Relaxed structures: Ga8As3Sb5

In Ga8As3Sb5, one Sb atom in 10 (site 3 of 4) was replaced by Se or Te. All runs used one cell of 32 atoms, in which the atoms and the lattice relaxed.

Ga8As3Sb5 (Amm2), relaxed in r2SCAN (our DFT code):
{"group": "Amm2", "cell": {"a": 4.222, "b": 8.444, "c": 23.754}, "sites": [["As", "2a", 0, 0, 0.3077], ["As", "4e", 0.5, 0.2444, 0.1898], ["Ga", "2b", 0.5, 0, 0.1302], ["Ga", "2b", 0.5, 0, 0.3656], ["Ga", "2b", 0.5, 0, 0.6349], ["Ga", "2b", 0.5, 0, 0.8735], ["Ga", "4d", 0, 0.2383, 0.2469], ["Ga", "4d", 0, 0.2451, 0.5011], ["Sb", "2a", 0, 0, 0.0644], ["Sb", "2a", 0, 0, 0.569], ["Sb", "2a", 0, 0, 0.8084], ["Sb", "4e", 0.5, 0.244, 0.4353]]}

Ga8As3Sb5 (Amm2), relaxed in PBEsol (our DFT code):
{"group": "Amm2", "cell": {"a": 4.21, "b": 8.431, "c": 23.683}, "sites": [["As", "2a", 0, 0, 0.3078], ["As", "4e", 0.5, 0.2445, 0.1897], ["Ga", "2b", 0.5, 0, 0.1303], ["Ga", "2b", 0.5, 0, 0.3654], ["Ga", "2b", 0.5, 0, 0.6352], ["Ga", "2b", 0.5, 0, 0.8736], ["Ga", "4d", 0, 0.2382, 0.2469], ["Ga", "4d", 0, 0.2449, 0.5011], ["Sb", "2a", 0, 0, 0.0643], ["Sb", "2a", 0, 0, 0.5691], ["Sb", "2a", 0, 0, 0.8083], ["Sb", "4e", 0.5, 0.2436, 0.4352]]}

Ga8As3Sb5 (Amm2), relaxed in BEEF-vdW (VASP):
{"group": "Amm2", "cell": {"a": 4.305, "b": 8.62, "c": 24.241}, "sites": [["As", "2a", 0, 0, 0.3077], ["As", "4e", 0.5, 0.2447, 0.1897], ["Ga", "2b", 0.5, 0, 0.1303], ["Ga", "2b", 0.5, 0, 0.3657], ["Ga", "2b", 0.5, 0, 0.6347], ["Ga", "2b", 0.5, 0, 0.8736], ["Ga", "4d", 0, 0.2384, 0.247], ["Ga", "4d", 0, 0.2454, 0.5012], ["Sb", "2a", 0, 0, 0.0644], ["Sb", "2a", 0, 0, 0.5688], ["Sb", "2a", 0, 0, 0.8085], ["Sb", "4e", 0.5, 0.2441, 0.4353]]}

Ga8As3Sb5 (Amm2), relaxed in r2SCAN+D3(BJ) (our DFT code):
{"group": "Amm2", "cell": {"a": 4.2, "b": 8.401, "c": 23.628}, "sites": [["As", "2a", 0, 0, 0.3077], ["As", "4e", 0.5, 0.2443, 0.1898], ["Ga", "2b", 0.5, 0, 0.1302], ["Ga", "2b", 0.5, 0, 0.3655], ["Ga", "2b", 0.5, 0, 0.6351], ["Ga", "2b", 0.5, 0, 0.8735], ["Ga", "4d", 0, 0.2382, 0.2469], ["Ga", "4d", 0, 0.2449, 0.5011], ["Sb", "2a", 0, 0, 0.0644], ["Sb", "2a", 0, 0, 0.5692], ["Sb", "2a", 0, 0, 0.8083], ["Sb", "4e", 0.5, 0.2437, 0.4353]]}

Ga8As3Sb5 (Amm2), relaxed in HSE06 (our DFT code):
{"group": "Amm2", "cell": {"a": 4.224, "b": 8.448, "c": 23.854}, "sites": [["As", "2b", 0.5, 0, 0.3079], ["As", "4d", 0, 0.2446, 0.1897], ["Ga", "2a", 0, 0, 0.1301], ["Ga", "2a", 0, 0, 0.3658], ["Ga", "2a", 0, 0, 0.6347], ["Ga", "2a", 0, 0, 0.8735], ["Ga", "4e", 0.5, 0.2385, 0.247], ["Ga", "4e", 0.5, 0.2452, 0.5011], ["Sb", "2b", 0.5, 0, 0.0644], ["Sb", "2b", 0.5, 0, 0.5689], ["Sb", "2b", 0.5, 0, 0.8085], ["Sb", "4d", 0, 0.244, 0.4354]]}

Se substituting for Sb (site 3 of 4) in Ga8As3Sb5 (Amm2), 1 in 10, relaxed in r2SCAN (our DFT code):
32
Lattice="8.4363 0 0 0 -8.4723 0 4.2181 -4.2361 -11.8413" pbc="T T T"
Ga 4.218 -10.564 -11.776
Ga 4.218 -6.38 -11.776
Sb 8.436 -8.472 -10.273
Sb 8.436 -4.236 -10.314
Sb 4.218 -8.472 -10.195
Sb 4.218 -4.236 -10.249
Ga 6.352 -8.472 -8.662
Ga 10.521 -8.472 -8.662
Ga 6.359 -4.236 -8.709
Ga 10.513 -4.236 -8.709
As 6.341 -10.61 -7.331
As 10.531 -10.61 -7.331
As 6.341 -6.335 -7.331
As 10.531 -6.335 -7.331
Ga 4.218 -6.248 -6.001
Ga 8.436 -6.247 -5.98
Ga 4.218 -2.224 -6.001
Ga 8.436 -2.225 -5.98
Sb 4.218 -8.472 -4.571
As 4.218 -4.236 -4.559
Se 8.436 -8.472 -4.547
As 8.436 -4.236 -4.52
Ga 2.118 -4.236 -3.183
Ga 6.319 -4.236 -3.183
Ga 2.077 -8.472 -3.028
Ga 6.359 -8.472 -3.028
Sb 2.075 -6.313 -1.55
Sb 6.362 -6.313 -1.55
Sb 2.075 -2.159 -1.55
Sb 6.362 -2.159 -1.55
Ga 4.218 -6.349 -0.016
Ga 4.218 -2.123 -0.016

Se substituting for Sb (site 3 of 4) in Ga8As3Sb5 (Amm2), 1 in 10, relaxed in PBEsol (our DFT code):
32
Lattice="8.4224 0 0 0 -8.4478 0 4.2112 -4.2239 -11.7906" pbc="T T T"
Ga 4.211 -10.535 -11.72
Ga 4.211 -6.361 -11.72
Sb 8.422 -4.224 -10.272
Sb 8.422 -8.448 -10.236
Sb 4.211 -4.224 -10.196
Sb 4.211 -8.448 -10.147
Ga 6.354 -4.224 -8.669
Ga 10.491 -4.224 -8.669
Ga 6.345 -8.448 -8.626
Ga 10.5 -8.448 -8.626
As 6.331 -10.577 -7.299
As 10.514 -10.577 -7.299
As 6.331 -6.319 -7.299
As 10.514 -6.319 -7.299
Ga 4.211 -6.231 -5.979
Ga 8.422 -6.235 -5.951
Ga 4.211 -2.217 -5.979
Ga 8.422 -2.213 -5.951
Sb 4.211 -8.448 -4.553
Se 8.422 -8.448 -4.53
As 4.211 -4.224 -4.537
As 8.422 -4.224 -4.497
Ga 2.114 -4.224 -3.171
Ga 6.308 -4.224 -3.171
Ga 2.069 -8.448 -3.019
Ga 6.354 -8.448 -3.019
Sb 2.068 -6.293 -1.543
Sb 6.355 -6.293 -1.543
Sb 2.068 -2.154 -1.543
Sb 6.355 -2.154 -1.543
Ga 4.211 -6.333 -0.022
Ga 4.211 -2.115 -0.022

Se substituting for Sb (site 3 of 4) in Ga8As3Sb5 (Amm2), 1 in 10, relaxed in BEEF-vdW (VASP):
32
Lattice="8.607 0 0 0 -8.643 0 4.3035 -4.3215 -12.081" pbc="T T T"
Ga 4.304 -10.775 -12.016
Ga 4.304 -6.511 -12.016
Sb 8.607 -8.643 -10.487
Sb 4.304 -4.322 -10.462
Sb 8.607 -4.322 -10.523
Sb 4.304 -8.643 -10.404
Ga 6.486 -4.322 -8.894
Ga 10.728 -4.322 -8.894
Ga 6.482 -8.643 -8.844
Ga 10.732 -8.643 -8.844
As 6.466 -10.823 -7.484
As 10.748 -10.823 -7.484
As 6.466 -6.463 -7.484
As 10.748 -6.463 -7.484
Ga 4.304 -6.378 -6.119
Ga 8.607 -6.369 -6.105
Ga 4.304 -2.265 -6.119
Ga 8.607 -2.274 -6.105
Sb 4.304 -8.643 -4.66
As 4.304 -4.322 -4.651
Se 8.607 -8.643 -4.628
As 8.607 -4.322 -4.604
Ga 2.163 -4.322 -3.243
Ga 6.444 -4.322 -3.243
Ga 2.12 -8.643 -3.08
Ga 6.487 -8.643 -3.08
Sb 2.117 -6.437 -1.577
Sb 6.49 -6.437 -1.577
Sb 2.117 -2.206 -1.577
Sb 6.49 -2.206 -1.577
Ga 4.304 -6.479 -0.016
Ga 4.304 -2.164 -0.016

Se substituting for Sb (site 3 of 4) in Ga8As3Sb5 (Amm2), 1 in 10, relaxed in r2SCAN+D3(BJ) (our DFT code):
32
Lattice="8.3924 0 0 0 -8.4302 0 4.1962 -4.2151 -11.7745" pbc="T T T"
Ga 4.196 -10.511 -11.707
Ga 4.196 -6.35 -11.707
Sb 8.392 -4.215 -10.257
Sb 8.392 -8.43 -10.216
Sb 4.196 -4.215 -10.189
Sb 4.196 -8.43 -10.133
Ga 6.328 -4.215 -8.659
Ga 10.457 -4.215 -8.659
Ga 6.321 -8.43 -8.609
Ga 10.464 -8.43 -8.609
As 6.31 -10.557 -7.288
As 10.475 -10.557 -7.288
As 6.31 -6.303 -7.288
As 10.475 -6.303 -7.288
Ga 4.196 -6.217 -5.969
Ga 4.196 -2.213 -5.969
Ga 8.392 -6.218 -5.943
Ga 8.392 -2.212 -5.943
Sb 4.196 -8.43 -4.547
Se 8.392 -8.43 -4.526
As 4.196 -4.215 -4.533
As 8.392 -4.215 -4.495
Ga 2.107 -4.215 -3.167
Ga 6.286 -4.215 -3.167
Ga 2.064 -8.43 -3.014
Ga 6.329 -8.43 -3.014
Sb 2.062 -6.281 -1.543
Sb 6.33 -6.281 -1.543
Sb 2.062 -2.149 -1.543
Sb 6.33 -2.149 -1.543
Ga 4.196 -6.317 -0.018
Ga 4.196 -2.113 -0.018

Se substituting for Sb (site 3 of 4) in Ga8As3Sb5 (Amm2), 1 in 10, relaxed in HSE06 (our DFT code):
32
Lattice="8.443 0 0 0 -8.4727 0 4.2215 -4.2364 -11.8963" pbc="T T T"
Ga 4.222 -10.565 -11.836
Ga 4.222 -6.381 -11.836
Sb 8.443 -4.236 -10.361
Sb 8.443 -8.473 -10.322
Sb 4.222 -4.236 -10.304
Sb 4.222 -8.473 -10.249
Ga 6.361 -4.236 -8.755
Ga 10.525 -4.236 -8.755
Ga 6.356 -8.473 -8.709
Ga 10.53 -8.473 -8.709
As 6.346 -10.61 -7.365
As 10.54 -10.61 -7.365
As 6.346 -6.335 -7.365
As 10.54 -6.335 -7.365
Ga 4.222 -6.25 -6.028
Ga 8.443 -6.25 -6.002
Ga 4.222 -2.223 -6.028
Ga 8.443 -2.222 -6.002
Sb 4.222 -8.473 -4.589
Se 8.443 -8.473 -4.56
As 4.222 -4.236 -4.577
As 8.443 -4.236 -4.536
Ga 2.121 -4.236 -3.193
Ga 6.322 -4.236 -3.193
Ga 2.081 -8.473 -3.041
Ga 6.362 -8.473 -3.041
Sb 2.079 -6.313 -1.556
Sb 6.364 -6.313 -1.556
Sb 2.079 -2.16 -1.556
Sb 6.364 -2.16 -1.556
Ga 4.222 -6.349 -0.015
Ga 4.222 -2.124 -0.015

Te substituting for Sb (site 3 of 4) in Ga8As3Sb5 (Amm2), 1 in 10, relaxed in r2SCAN (our DFT code):
32
Lattice="8.4933 0 0 0 -8.4867 0 4.2467 -4.2434 -11.8982" pbc="T T T"
Ga 8.493 -10.577 -11.877
Ga 8.493 -6.397 -11.877
Ga 4.247 -10.574 -11.845
Ga 4.247 -6.399 -11.845
Sb 8.493 -4.243 -10.361
Sb 8.493 -8.487 -10.274
Sb 4.247 -4.243 -10.333
Sb 4.247 -8.487 -10.246
Ga 6.381 -4.243 -8.788
Ga 10.605 -4.243 -8.788
Ga 6.38 -8.487 -8.698
Ga 10.606 -8.487 -8.698
As 6.363 -10.647 -7.388
As 10.623 -10.647 -7.388
As 6.363 -6.327 -7.388
As 10.623 -6.327 -7.388
Ga 8.493 -6.182 -6.093
Ga 8.493 -2.304 -6.093
Ga 4.247 -6.249 -6.033
Ga 4.247 -2.237 -6.033
Sb 4.247 -8.487 -4.594
Te 8.493 -8.487 -4.557
As 4.247 -4.243 -4.579
As 8.493 -4.243 -4.551
Ga 2.136 -4.243 -3.215
Ga 6.357 -4.243 -3.215
Ga 2.193 -8.487 -2.952
Ga 6.3 -8.487 -2.952
Sb 2.109 -6.295 -1.53
Sb 6.384 -6.295 -1.53
Sb 2.109 -2.192 -1.53
Sb 6.384 -2.192 -1.53

Te substituting for Sb (site 3 of 4) in Ga8As3Sb5 (Amm2), 1 in 10, relaxed in PBEsol (our DFT code):
32
Lattice="8.4692 0 0 0 -8.4679 0 4.2346 -4.2339 -11.8493" pbc="T T T"
Ga 4.235 -10.55 -11.793
Ga 8.469 -10.553 -11.831
Ga 4.235 -6.385 -11.793
Ga 8.469 -6.382 -11.831
Sb 4.235 -4.234 -10.289
Sb 8.469 -4.234 -10.322
Sb 4.235 -8.468 -10.2
Sb 8.469 -8.468 -10.233
Ga 6.366 -4.234 -8.75
Ga 10.572 -4.234 -8.75
Ga 6.364 -8.468 -8.659
Ga 10.575 -8.468 -8.659
As 6.345 -10.621 -7.358
As 10.593 -10.621 -7.358
As 6.345 -6.314 -7.358
As 10.593 -6.314 -7.358
Ga 8.469 -6.173 -6.064
Ga 8.469 -2.295 -6.064
Ga 4.235 -6.235 -6.011
Ga 4.235 -2.233 -6.011
Sb 4.235 -8.468 -4.581
As 4.235 -4.234 -4.559
Te 8.469 -8.468 -4.54
As 8.469 -4.234 -4.528
Ga 2.13 -4.234 -3.201
Ga 6.339 -4.234 -3.201
Ga 2.185 -8.468 -2.942
Ga 6.284 -8.468 -2.942
Sb 2.101 -6.279 -1.524
Sb 6.368 -6.279 -1.524
Sb 2.101 -2.189 -1.524
Sb 6.368 -2.189 -1.524

Te substituting for Sb (site 3 of 4) in Ga8As3Sb5 (Amm2), 1 in 10, relaxed in BEEF-vdW (VASP):
32
Lattice="8.6561 0 0 0 -8.6576 0 4.328 -4.3288 -12.14" pbc="T T T"
Ga 4.328 -10.787 -12.091
Ga 8.656 -10.793 -12.114
Ga 4.328 -6.528 -12.091
Ga 8.656 -6.522 -12.114
Sb 4.328 -4.329 -10.551
Sb 8.656 -4.329 -10.569
Sb 4.328 -8.658 -10.461
Sb 8.656 -8.658 -10.488
Ga 6.5 -4.329 -8.972
Ga 10.812 -4.329 -8.972
Ga 6.504 -8.658 -8.882
Ga 10.808 -8.658 -8.882
As 6.485 -10.859 -7.542
As 10.827 -10.859 -7.542
As 6.485 -6.456 -7.542
As 10.827 -6.456 -7.542
Ga 4.328 -6.378 -6.154
Ga 8.656 -6.308 -6.212
Ga 4.328 -2.28 -6.154
Ga 8.656 -2.349 -6.212
Sb 4.328 -8.658 -4.687
As 4.328 -4.329 -4.673
Te 8.656 -8.658 -4.641
As 8.656 -4.329 -4.636
Ga 2.181 -4.329 -3.271
Ga 6.475 -4.329 -3.271
Ga 2.239 -8.658 -3.009
Ga 6.417 -8.658 -3.009
Sb 2.153 -6.422 -1.559
Sb 6.503 -6.422 -1.559
Sb 2.153 -2.235 -1.559
Sb 6.503 -2.235 -1.559

Te substituting for Sb (site 3 of 4) in Ga8As3Sb5 (Amm2), 1 in 10, relaxed in r2SCAN+D3(BJ) (our DFT code):
32
Lattice="8.4508 0 0 0 -8.4439 0 4.2254 -4.2219 -11.8284" pbc="T T T"
Ga 4.225 -10.519 -11.774
Ga 8.451 -10.522 -11.809
Ga 4.225 -6.369 -11.774
Ga 8.451 -6.366 -11.809
Sb 4.225 -4.222 -10.273
Sb 8.451 -4.222 -10.302
Sb 4.225 -8.444 -10.181
Sb 8.451 -8.444 -10.21
Ga 6.35 -4.222 -8.736
Ga 10.552 -4.222 -8.736
Ga 6.349 -8.444 -8.641
Ga 10.553 -8.444 -8.641
As 6.331 -10.594 -7.343
As 10.57 -10.594 -7.343
As 6.331 -6.294 -7.343
As 10.57 -6.294 -7.343
Ga 8.451 -6.152 -6.056
Ga 8.451 -2.292 -6.056
Ga 4.225 -6.217 -6
Ga 4.225 -2.227 -6
Sb 4.225 -8.444 -4.57
As 4.225 -4.222 -4.552
Te 8.451 -8.444 -4.533
As 8.451 -4.222 -4.523
Ga 2.126 -4.222 -3.2
Ga 6.325 -4.222 -3.2
Ga 2.181 -8.444 -2.936
Ga 6.27 -8.444 -2.936
Sb 2.098 -6.261 -1.522
Sb 6.353 -6.261 -1.522
Sb 2.098 -2.183 -1.522
Sb 6.353 -2.183 -1.522

Te substituting for Sb (site 3 of 4) in Ga8As3Sb5 (Amm2), 1 in 10, relaxed in HSE06 (our DFT code):
32
Lattice="8.4846 0 0 0 -8.5023 0 4.2423 -4.2512 -11.9516" pbc="T T T"
Ga 4.242 -10.595 -11.899
Ga 8.485 -10.598 -11.929
Ga 4.242 -6.41 -11.899
Ga 8.485 -6.407 -11.929
Sb 4.242 -4.251 -10.383
Sb 8.485 -4.251 -10.409
Sb 4.242 -8.502 -10.3
Sb 8.485 -8.502 -10.326
Ga 6.375 -4.251 -8.827
Ga 10.594 -4.251 -8.827
Ga 6.373 -8.502 -8.741
Ga 10.596 -8.502 -8.741
As 6.357 -10.664 -7.424
As 10.612 -10.664 -7.424
As 6.357 -6.341 -7.424
As 10.612 -6.341 -7.424
Ga 4.242 -6.262 -6.058
Ga 8.485 -6.196 -6.114
Ga 8.485 -2.306 -6.114
Ga 4.242 -2.24 -6.058
Sb 4.242 -8.502 -4.616
Te 8.485 -8.502 -4.573
As 4.242 -4.251 -4.598
As 8.485 -4.251 -4.567
Ga 2.136 -4.251 -3.221
Ga 6.349 -4.251 -3.221
Ga 2.193 -8.502 -2.964
Ga 6.292 -8.502 -2.964
Sb 2.108 -6.308 -1.538
Sb 6.377 -6.308 -1.538
Sb 2.108 -2.195 -1.538
Sb 6.377 -2.195 -1.538
